Relaxed structures: CoAlO3

Films of CoAlO3 with (0001) faces were cut to different thicknesses. Each has the bulk's composition, and bare surfaces. The in-plane lattice was held at the bulk's, and all atoms relaxed.

CoAlO3 (R-3), relaxed in PBEsol (VASP):
{"group": "R-3", "cell": {"a": 4.786, "c": 12.853}, "sites": [["Al", "6c", 0, 0, 0.1457], ["Co", "6c", 0, 0, 0.3445], ["O", "18f", 0.0015, 0.6968, 0.2495]]}

The (0001) surface of CoAlO3 (R-3), 4.3 Å film, relaxed in PBEsol (VASP):
10
Lattice="4.786 0 0 -2.393 4.1448 0 0 0 16.7452" pbc="T T F"
Al 2.393 1.382 7.017
O 0.684 1.382 7.29
O -1.539 2.861 7.29
O 0.854 4.047 7.29
Co 0 0 8.373
Co 0 2.763 8.373
O -0.684 1.382 9.455
O 1.539 2.861 9.455
O -0.854 4.047 9.455
Al 2.393 1.382 9.729

The (0001) surface of CoAlO3 (R-3), 8.6 Å film, relaxed in PBEsol (VASP):
20
Lattice="4.786 0 0 -2.393 4.1448 0 0 0 21.0294" pbc="T T F"
O 0.677 1.334 7.256
O -1.576 2.891 7.256
O 0.899 4.064 7.256
Al 2.393 1.382 7.695
Co 0 2.763 8.174
Co 0 0 8.344
O 1.701 0.004 9.387
O 3.932 1.471 9.387
O 1.546 2.669 9.387
Al 2.393 1.382 10.449
Al 0 2.763 10.581
O 0.847 1.475 11.642
O -1.539 2.674 11.642
O 0.692 4.14 11.642
Co 0 0 12.686
Co 2.393 1.382 12.856
Al 0 2.763 13.334
O 1.494 0.081 13.773
O 3.969 1.253 13.773
O 1.716 2.811 13.773

The (0001) surface of CoAlO3 (R-3), 12.9 Å film, relaxed in PBEsol (VASP):
30
Lattice="4.786 0 0 -2.393 4.1448 0 0 0 25.3137" pbc="T T F"
O 0.659 1.339 7.252
O -1.563 2.905 7.252
O 0.904 4.046 7.252
Al 2.393 1.382 7.432
Co 0 2.763 8.219
Co 0 0 8.367
O -0.789 1.478 9.399
O 1.508 2.723 9.399
O -0.719 4.089 9.399
Al 2.393 1.382 10.316
Al 0 2.763 10.728
O 3.124 0.111 11.575
O 0.927 1.384 11.575
O 3.128 2.65 11.575
Co 0 0 12.503
Co 2.393 1.382 12.811
O -0.731 1.271 13.738
O 1.658 2.876 13.738
O -0.927 4.142 13.738
Al 0 2.763 14.586
Al 0 0 14.998
O 0.719 1.438 15.915
O -1.508 2.803 15.915
O 0.788 4.049 15.915
Co 2.393 1.382 16.947
Co 0 2.763 17.095
Al 0 0 17.882
O 1.734 0.043 18.062
O 3.882 1.48 18.062
O 1.563 2.622 18.062

The (0001) surface of CoAlO3 (R-3), 17.1 Å film, relaxed in PBEsol (VASP):
40
Lattice="4.786 0 0 -2.393 4.1448 0 0 0 29.5979" pbc="T T F"
O 0.659 1.338 7.251
O -1.563 2.905 7.251
O 0.904 4.046 7.251
Al 2.393 1.382 7.439
Co 0 2.763 8.217
Co 0 0 8.366
O -0.79 1.477 9.398
O 1.509 2.722 9.398
O -0.719 4.09 9.398
Al 2.393 1.382 10.319
Al 0 2.763 10.724
O 3.121 0.107 11.577
O 0.925 1.388 11.577
O 3.133 2.65 11.577
Co 0 0 12.512
Co 2.393 1.382 12.81
O 1.452 0.01 13.737
O 4.051 1.253 13.737
O 1.676 2.882 13.737
Al 0 2.763 14.524
Al 0 0 15.074
O 0.735 1.51 15.861
O -1.452 2.753 15.861
O 0.717 4.026 15.861
Co 2.393 1.382 16.788
Co 0 2.763 17.086
O 1.653 0.113 18.021
O 3.861 1.375 18.021
O 1.664 2.656 18.021
Al 0 0 18.874
Al 2.393 1.382 19.279
O 3.277 0.041 20.2
O 0.79 1.286 20.2
O 3.112 2.818 20.2
Co 0 2.763 21.232
Co 0 0 21.381
Al 2.393 1.382 22.159
O -0.659 1.425 22.347
O 1.489 2.862 22.347
O -0.83 4.003 22.347
